Crystal record: Y2InN3 (Pmmm)

Y2InN3 was modelled from Sc2InN3 (Pmmm; itself made from ScN by substitution) by replacing Sc by Y.

How was it computed?
Structure relaxed by PBEsol in the program VASP. Also run on that structure: the hybrid HSE06 (VASP) and r2SCAN (VASP). Relaxed separately: the machine-learned potential MACE-MPA-0.

Computing times, on virtual CPUs of a shared Intel Xeon server
Method | k-points | One run
PBEsol (VASP) | 8×5×3 | 3.7 min on 1 CPU
r2SCAN (VASP) | 8×5×3 | 5 min on 2 CPUs
HSE06 (VASP) | 4×3×2 | 4 min on 12 CPUs
MACE-MPA-0 | n/a | under 1 s on 1 CPU
One run is the wall time to compute the 12-atom cell from scratch, at fixed geometry with those k-points, plus any analysis of its bands, orbitals and charges, which differs between methods.

What does the calculation predict?
Property | Method and value
Band gap (eV) | PBEsol gives 0.50, HSE06 gives 1.60, r2SCAN gives 1.00
Formation energy (eV/atom) | PBEsol gives −1.193, MACE-MPA-0 gives −1.055
Volume per atom (Å³) | PBEsol gives 13.80, MACE-MPA-0 gives 14.29
Bulk modulus (GPa) | PBEsol gives 168, MACE-MPA-0 gives 150
Harmonic-mean electron mass (m_e) | PBEsol gives 0.120
Harmonic-mean hole mass (m_e) | PBEsol gives 0.31

In PBEsol the gap is direct; the valence edge is mainly N p; the conduction edge is mainly In s, Y d and N s.

What is known of its stability?
At 0 K, PBEsol finds no imaginary vibration at the zone centre.

Where are the atoms?
{"space_group": "Pmmm (No. 47)", "abc_angstrom": [3.399, 4.814, 10.116], "angles": [90, 90, 90], "sites": [["N", "1e", 0, 0.5, 0], ["N", "2s", 0.5, 0, 0.1661], ["N", "2r", 0, 0.5, 0.3344], ["N", "1d", 0.5, 0, 0.5], ["Y", "1a", 0, 0, 0], ["Y", "2t", 0.5, 0.5, 0.1706], ["Y", "1h", 0.5, 0.5, 0.5], ["In", "2q", 0, 0, 0.3328]]}

Y has 6 N at 2.37 to 2.42 Å; In has 6 N at 2.39 to 2.41 Å.